Relaxed structures: Hf6InAl

In Hf6InAl, one Al atom in 4 was replaced by Cd or Pb. All runs used one cell of 32 atoms, in which the atoms and the lattice relaxed.

Hf6InAl (P4/mmm), relaxed in r2SCAN (our DFT code):
{"group": "P4/mmm", "cell": {"a": 4.367, "c": 8.73}, "sites": [["Al", "1d", 0.5, 0.5, 0.5], ["Hf", "1a", 0, 0, 0], ["Hf", "1b", 0, 0, 0.5], ["Hf", "4i", 0, 0.5, 0.2565], ["In", "1c", 0.5, 0.5, 0]]}

Hf6InAl (P4/mmm), relaxed in PBEsol (our DFT code):
{"group": "P4/mmm", "cell": {"a": 4.326, "c": 8.653}, "sites": [["Al", "1d", 0.5, 0.5, 0.5], ["Hf", "1a", 0, 0, 0], ["Hf", "1b", 0, 0, 0.5], ["Hf", "4i", 0, 0.5, 0.2563], ["In", "1c", 0.5, 0.5, 0]]}

Hf6InAl (P4/mmm), relaxed in vdW-DF3-opt1 (Quantum ESPRESSO):
{"group": "P4/mmm", "cell": {"a": 4.324, "c": 8.651}, "sites": [["Al", "1d", 0.5, 0.5, 0.5], ["Hf", "1a", 0, 0, 0], ["Hf", "1b", 0, 0, 0.5], ["Hf", "4i", 0, 0.5, 0.2564], ["In", "1c", 0.5, 0.5, 0]]}

Hf6InAl (P4/mmm), relaxed in r2SCAN+rVV10 (our DFT code):
{"group": "P4/mmm", "cell": {"a": 4.35, "c": 8.697}, "sites": [["Al", "1d", 0.5, 0.5, 0.5], ["Hf", "1a", 0, 0, 0], ["Hf", "1b", 0, 0, 0.5], ["Hf", "4i", 0, 0.5, 0.2563], ["In", "1c", 0.5, 0.5, 0]]}

Hf6InAl (P4/mmm), relaxed in HSE06 (our DFT code):
{"group": "P4/mmm", "cell": {"a": 4.389, "c": 8.767}, "sites": [["Al", "1d", 0.5, 0.5, 0.5], ["Hf", "1a", 0, 0, 0], ["Hf", "1b", 0, 0, 0.5], ["Hf", "4i", 0, 0.5, 0.2561], ["In", "1c", 0.5, 0.5, 0]]}

Cd substituting for Al in Hf6InAl (P4/mmm), 1 in 4, relaxed in r2SCAN (our DFT code):
{"group": "I4/mmm", "cell": {"a": 8.753, "c": 17.5}, "sites": [["Al", "2a", 0, 0, 0], ["Al", "4c", 0, 0.5, 0], ["Cd", "2b", 0, 0, 0.5], ["Hf", "8f", 0.25, 0.25, 0.25], ["Hf", "8h", 0.2467, 0.2467, 0], ["Hf", "16n", 0, 0.2496, 0.1219], ["Hf", "16n", 0, 0.2533, 0.3769], ["In", "4d", 0, 0.5, 0.25], ["In", "4e", 0, 0, 0.2508]]}

Cd substituting for Al in Hf6InAl (P4/mmm), 1 in 4, relaxed in PBEsol (our DFT code):
{"group": "I4/mmm", "cell": {"a": 8.667, "c": 17.345}, "sites": [["Al", "2a", 0, 0, 0], ["Al", "4c", 0, 0.5, 0], ["Cd", "2b", 0, 0, 0.5], ["Hf", "8f", 0.25, 0.25, 0.25], ["Hf", "8h", 0.2469, 0.2469, 0], ["Hf", "16n", 0, 0.2495, 0.122], ["Hf", "16n", 0, 0.2531, 0.3769], ["In", "4d", 0, 0.5, 0.25], ["In", "4e", 0, 0, 0.2509]]}

Cd substituting for Al in Hf6InAl (P4/mmm), 1 in 4, relaxed in vdW-DF3-opt1 (Quantum ESPRESSO):
{"group": "I4/mmm", "cell": {"a": 8.664, "c": 17.335}, "sites": [["Al", "2a", 0, 0, 0], ["Al", "4c", 0, 0.5, 0], ["Cd", "2b", 0, 0, 0.5], ["Hf", "8f", 0.25, 0.25, 0.25], ["Hf", "8h", 0.2469, 0.2469, 0], ["Hf", "16n", 0, 0.2494, 0.1219], ["Hf", "16n", 0, 0.2532, 0.3769], ["In", "4d", 0, 0.5, 0.25], ["In", "4e", 0, 0, 0.2509]]}

Cd substituting for Al in Hf6InAl (P4/mmm), 1 in 4, relaxed in r2SCAN+rVV10 (our DFT code):
{"group": "I4/mmm", "cell": {"a": 8.717, "c": 17.431}, "sites": [["Al", "2a", 0, 0, 0], ["Al", "4c", 0, 0.5, 0], ["Cd", "2b", 0, 0, 0.5], ["Hf", "8f", 0.25, 0.25, 0.25], ["Hf", "8h", 0.2469, 0.2469, 0], ["Hf", "16n", 0, 0.2495, 0.122], ["Hf", "16n", 0, 0.2532, 0.3769], ["In", "4d", 0, 0.5, 0.25], ["In", "4e", 0, 0, 0.2508]]}

Cd substituting for Al in Hf6InAl (P4/mmm), 1 in 4, relaxed in HSE06 (our DFT code):
{"group": "I4/mmm", "cell": {"a": 8.797, "c": 17.579}, "sites": [["Al", "2a", 0, 0, 0], ["Al", "4c", 0, 0.5, 0], ["Cd", "2b", 0, 0, 0.5], ["Hf", "8f", 0.25, 0.25, 0.25], ["Hf", "8h", 0.2468, 0.2468, 0], ["Hf", "16n", 0, 0.2498, 0.1221], ["Hf", "16n", 0, 0.2533, 0.3768], ["In", "4d", 0, 0.5, 0.25], ["In", "4e", 0, 0, 0.2507]]}

Pb substituting for Al in Hf6InAl (P4/mmm), 1 in 4, relaxed in r2SCAN (our DFT code):
{"group": "I4/mmm", "cell": {"a": 8.769, "c": 17.52}, "sites": [["Al", "2a", 0, 0, 0], ["Al", "4c", 0, 0.5, 0], ["Hf", "8f", 0.25, 0.25, 0.25], ["Hf", "8h", 0.2456, 0.2456, 0], ["Hf", "16n", 0, 0.2493, 0.122], ["Hf", "16n", 0, 0.2544, 0.3764], ["In", "4d", 0, 0.5, 0.25], ["In", "4e", 0, 0, 0.2506], ["Pb", "2b", 0, 0, 0.5]]}

Pb substituting for Al in Hf6InAl (P4/mmm), 1 in 4, relaxed in PBEsol (our DFT code):
{"group": "I4/mmm", "cell": {"a": 8.687, "c": 17.368}, "sites": [["Al", "2a", 0, 0, 0], ["Al", "4c", 0, 0.5, 0], ["Hf", "8f", 0.25, 0.25, 0.25], ["Hf", "8h", 0.2457, 0.2457, 0], ["Hf", "16n", 0, 0.249, 0.1221], ["Hf", "16n", 0, 0.2545, 0.3764], ["In", "4d", 0, 0.5, 0.25], ["In", "4e", 0, 0, 0.2507], ["Pb", "2b", 0, 0, 0.5]]}

Pb substituting for Al in Hf6InAl (P4/mmm), 1 in 4, relaxed in vdW-DF3-opt1 (Quantum ESPRESSO):
{"group": "I4/mmm", "cell": {"a": 8.682, "c": 17.367}, "sites": [["Al", "2a", 0, 0, 0], ["Al", "4c", 0, 0.5, 0], ["Hf", "8f", 0.25, 0.25, 0.25], ["Hf", "8h", 0.2457, 0.2457, 0], ["Hf", "16n", 0, 0.2492, 0.122], ["Hf", "16n", 0, 0.2546, 0.3763], ["In", "4d", 0, 0.5, 0.25], ["In", "4e", 0, 0, 0.2506], ["Pb", "2b", 0, 0, 0.5]]}

Pb substituting for Al in Hf6InAl (P4/mmm), 1 in 4, relaxed in r2SCAN+rVV10 (our DFT code):
{"group": "I4/mmm", "cell": {"a": 8.732, "c": 17.459}, "sites": [["Al", "2a", 0, 0, 0], ["Al", "4c", 0, 0.5, 0], ["Hf", "8f", 0.25, 0.25, 0.25], ["Hf", "8h", 0.2459, 0.2459, 0], ["Hf", "16n", 0, 0.2493, 0.122], ["Hf", "16n", 0, 0.2542, 0.3764], ["In", "4d", 0, 0.5, 0.25], ["In", "4e", 0, 0, 0.2505], ["Pb", "2b", 0, 0, 0.5]]}

Pb substituting for Al in Hf6InAl (P4/mmm), 1 in 4, relaxed in HSE06 (our DFT code):
{"group": "I4/mmm", "cell": {"a": 8.811, "c": 17.593}, "sites": [["Al", "2a", 0, 0, 0], ["Al", "4c", 0, 0.5, 0], ["Hf", "8f", 0.25, 0.25, 0.25], ["Hf", "8h", 0.2461, 0.2461, 0], ["Hf", "16n", 0, 0.2495, 0.1222], ["Hf", "16n", 0, 0.2539, 0.3763], ["In", "4d", 0, 0.5, 0.25], ["In", "4e", 0, 0, 0.2504], ["Pb", "2b", 0, 0, 0.5]]}
